Relaxed structures: Sn2AsTe

Films of Sn2AsTe with (11-20) faces were cut to different thicknesses. Each has the bulk's composition, and bare surfaces. Indices refer to the conventional cell of the ordered crystal (R-3m). On the cubic axes of the simpler crystal in which As and Te aren't told apart, (11-20) is of the type {110}. The in-plane lattice was held at the bulk's, and all atoms relaxed.

The (11-20) surface of Sn2AsTe (R-3m), 4.2 Å film, relaxed in r2SCAN (VASP):
8
Lattice="7.4931 -0.0244 0 -2.377 6.9492 0 0 0 15.0923" pbc="T T F"
Te 3.747 -0.012 6.195
As -1.188 3.475 6.334
Sn 1.121 1.734 6.967
Sn 3.995 5.191 6.967
Sn 5.183 1.716 8.125
Sn -0.067 5.209 8.125
As 0 0 8.759
Te 2.558 3.462 8.898

The (11-20) surface of Sn2AsTe (R-3m), 4.2 Å film, relaxed in PBEsol (VASP):
8
Lattice="7.4193 -0.0267 0 -2.3559 6.8875 0 0 0 15.0923" pbc="T T F"
Te 3.71 -0.013 6.2
As -1.178 3.444 6.299
Sn 1.106 1.712 6.976
Sn 3.957 5.149 6.976
Sn 5.135 1.705 8.117
Sn -0.072 5.156 8.117
As 0 0 8.794
Te 2.532 3.43 8.893

The (11-20) surface of Sn2AsTe (R-3m), 6.3 Å film, relaxed in r2SCAN (VASP):
12
Lattice="7.4931 -0.0244 0 -2.377 6.9492 0 0 0 17.1847" pbc="T T F"
Te 3.747 -0.012 6.526
Sn 1.05 1.658 6.582
As -1.188 3.475 6.623
Sn 4.067 5.267 6.582
As 0 0 8.592
Sn 5.213 1.809 8.592
Te 2.558 3.462 8.592
Sn -0.097 5.116 8.592
Sn 1.05 1.658 10.603
As -1.188 3.475 10.562
Sn 4.067 5.267 10.603
Te 3.747 -0.012 10.659

The (11-20) surface of Sn2AsTe (R-3m), 6.3 Å film, relaxed in PBEsol (VASP):
12
Lattice="7.4193 -0.0267 0 -2.3559 6.8875 0 0 0 17.1847" pbc="T T F"
Te 3.71 -0.013 6.544
Sn 1.052 1.636 6.596
As -1.178 3.444 6.609
Sn 4.012 5.225 6.596
As 0 0 8.592
Sn 5.166 1.796 8.592
Te 2.532 3.43 8.592
Sn -0.103 5.065 8.592
Te 3.71 -0.013 10.641
Sn 1.052 1.636 10.589
As -1.178 3.444 10.576
Sn 4.012 5.225 10.589

The (11-20) surface of Sn2AsTe (R-3m), 8.4 Å film, relaxed in r2SCAN (VASP):
16
Lattice="7.4931 -0.0244 0 -2.377 6.9492 0 0 0 19.277" pbc="T T F"
Te 3.747 -0.012 6.161
As -1.188 3.475 6.212
Sn 1.122 1.692 6.728
Sn 3.994 5.232 6.728
Sn 5.23 1.788 8.089
Sn -0.114 5.137 8.089
As 0 0 8.607
Te 2.558 3.462 8.599
Te 3.747 -0.012 10.678
As -1.188 3.475 10.67
Sn 1.074 1.662 11.188
Sn 4.042 5.262 11.188
Sn 5.183 1.758 12.549
Sn -0.066 5.167 12.549
As 0 0 13.065
Te 2.558 3.462 13.116

The (11-20) surface of Sn2AsTe (R-3m), 8.4 Å film, relaxed in PBEsol (VASP):
16
Lattice="7.4193 -0.0267 0 -2.3559 6.8875 0 0 0 19.277" pbc="T T F"
Te 3.71 -0.013 6.226
As -1.178 3.444 6.234
Sn 1.108 1.676 6.799
Sn 3.955 5.185 6.799
Sn 5.18 1.779 8.149
Sn -0.116 5.082 8.149
As 0 0 8.692
Te 2.532 3.43 8.678
Te 3.71 -0.013 10.599
As -1.178 3.444 10.585
Sn 1.062 1.638 11.128
Sn 4.002 5.223 11.128
Sn 5.133 1.741 12.478
Sn -0.07 5.12 12.478
As 0 0 13.043
Te 2.532 3.43 13.051
